Relaxed structures: GaTaO4

In GaTaO4, every Ta atom was replaced by V or Nb. Each began in the structure of GaTaO4, and the atoms and the lattice relaxed within its symmetry.

GaTaO4 (Cmmm), relaxed in LDA (GPAW):
{"group": "Cmmm", "cell": {"a": 6.457, "b": 6.62, "c": 3.009}, "sites": [["Ga", "2a", 0, 0, 0], ["O", "4h", 0.1977, 0, 0.5], ["O", "4i", 0, 0.3069, 0], ["Ta", "2c", 0, 0.5, 0.5]]}

GaVO4 (Cmmm), unstable to distortion according to a learned potential, relaxed in HSE06 (our DFT code):
{"group": "Cmmm", "cell": {"a": 6.244, "b": 6.582, "c": 2.849}, "sites": [["Ga", "2a", 0, 0, 0], ["O", "4h", 0.2055, 0, 0.5], ["O", "4i", 0, 0.3161, 0], ["V", "2c", 0, 0.5, 0.5]]}

GaVO4 (Cmmm), unstable to distortion according to a learned potential, relaxed in LDA (GPAW):
{"group": "Cmmm", "cell": {"a": 6.273, "b": 6.496, "c": 2.85}, "sites": [["Ga", "2a", 0, 0, 0], ["O", "4h", 0.2083, 0, 0.5], ["O", "4i", 0, 0.3134, 0], ["V", "2c", 0, 0.5, 0.5]]}

GaNbO4 (Cmmm), relaxed in HSE06 (our DFT code):
{"group": "Cmmm", "cell": {"a": 6.456, "b": 6.681, "c": 3.015}, "sites": [["Ga", "2a", 0, 0, 0], ["Nb", "2c", 0, 0.5, 0.5], ["O", "4h", 0.1961, 0, 0.5], ["O", "4i", 0, 0.308, 0]]}

GaNbO4 (Cmmm), relaxed in r2SCAN (our DFT code):
{"group": "Cmmm", "cell": {"a": 6.475, "b": 6.667, "c": 3.025}, "sites": [["Ga", "2a", 0, 0, 0], ["Nb", "2c", 0, 0.5, 0.5], ["O", "4h", 0.1957, 0, 0.5], ["O", "4i", 0, 0.3059, 0]]}

GaNbO4 (Cmmm), relaxed in LDA (GPAW):
{"group": "Cmmm", "cell": {"a": 6.447, "b": 6.607, "c": 3.0}, "sites": [["Ga", "2a", 0, 0, 0], ["Nb", "2c", 0, 0.5, 0.5], ["O", "4h", 0.1986, 0, 0.5], ["O", "4i", 0, 0.3074, 0]]}

GaVO4 (Cmmm), held on the lattice of GaTaO4, relaxed in HSE06 (our DFT code):
{"group": "Cmmm", "cell": {"a": 6.463, "b": 6.685, "c": 3.023}, "sites": [["Ga", "2a", 0, 0, 0], ["O", "4h", 0.2058, 0, 0.5], ["O", "4i", 0, 0.3213, 0], ["V", "2c", 0, 0.5, 0.5]]}

GaVO4 (Cmmm), held on the lattice of GaTaO4, relaxed in PBEsol (our DFT code):
{"group": "Cmmm", "cell": {"a": 6.48, "b": 6.692, "c": 3.018}, "sites": [["Ga", "2a", 0, 0, 0], ["O", "4h", 0.2046, 0, 0.5], ["O", "4i", 0, 0.3196, 0], ["V", "2c", 0, 0.5, 0.5]]}

GaVO4 (Cmmm), held on the lattice of GaTaO4, relaxed in r2SCAN (our DFT code):
{"group": "Cmmm", "cell": {"a": 6.47, "b": 6.663, "c": 3.024}, "sites": [["Ga", "2a", 0, 0, 0], ["O", "4h", 0.2045, 0, 0.5], ["O", "4i", 0, 0.3183, 0], ["V", "2c", 0, 0.5, 0.5]]}

GaVO4 (Cmmm), held on the lattice of GaTaO4, relaxed in LDA (GPAW):
{"group": "Cmmm", "cell": {"a": 6.454, "b": 6.621, "c": 3.009}, "sites": [["Ga", "2a", 0, 0, 0], ["O", "4h", 0.2069, 0, 0.5], ["O", "4i", 0, 0.3186, 0], ["V", "2c", 0, 0.5, 0.5]]}
